Orthorhombic Al2SnO5 from first principles

This crystal was built from Al2SiO5 (P-1) by relaxing it anew from a structure of space group Cmcm, then replacing Si by Sn.

Structure relaxed by PBEsol in our DFT code. Also run on that structure: the hybrid HSE06@PBE (GPAW). Relaxed separately: the machine-learned potential MACE-MPA-0.

Computing times, on virtual CPUs of a shared Intel Xeon (Granite Rapids) server
Method | k-points | One run
PBEsol (our DFT code) | 8×8×3 | 67 s on 1 CPU
HSE06@PBE (GPAW) | 4×4×2 | not given
MACE-MPA-0 | n/a | under 1 s on 1 CPU
One run is the wall time to compute the 16-atom cell from scratch, at fixed geometry with those k-points, plus any analysis of its bands, orbitals and charges, which differs between methods.

The crystal is orthorhombic (Cmcm). Its primitive cell in extended XYZ format, in Å:
16
Lattice="1.8255 -4.8053 0 1.8255 4.8053 0 0 0 10.0542" pbc="T T T"
O 1.825 -1.828 5.688
O 1.825 1.828 4.366
O 1.825 1.828 0.661
O 1.825 -1.828 9.393
O 1.825 -4.387 6.126
O 1.825 4.387 3.929
O 1.825 2.681 7.541
O 1.825 -2.681 2.514
O 1.825 -4.387 8.956
O 1.825 4.387 1.099
Al 1.825 -3.493 4.49
Al 1.825 3.493 5.564
Al 1.825 -3.493 0.537
Al 1.825 3.493 9.518
Sn 1.825 -3.013 7.541
Sn 1.825 3.013 2.514

Al has 6 O at 1.82 to 2.14 Å; Sn has 6 O at 1.97 to 2.20 Å.

Property | Method and value
Band gap (eV) | PBEsol gives 3.27, HSE06@PBE gives 4.95
Formation energy (eV/atom) | PBEsol gives −2.502, MACE-MPA-0 gives −2.601
Volume per atom (Å³) | PBEsol gives 11.02, MACE-MPA-0 gives 11.28
Bulk modulus (GPa) | PBEsol gives 176, MACE-MPA-0 gives 174
Harmonic-mean electron mass (m_e) | PBEsol gives 0.376
Shear modulus (GPa) | PBEsol gives 81, MACE-MPA-0 gives 79
Debye temperature from elasticity (K) | PBEsol gives 617, MACE-MPA-0 gives 611

In PBEsol the gap is indirect; the valence edge is mainly O p; the conduction edge is mainly Sn s and O s.

At 0 K, PBEsol finds no imaginary vibration at the zone centre.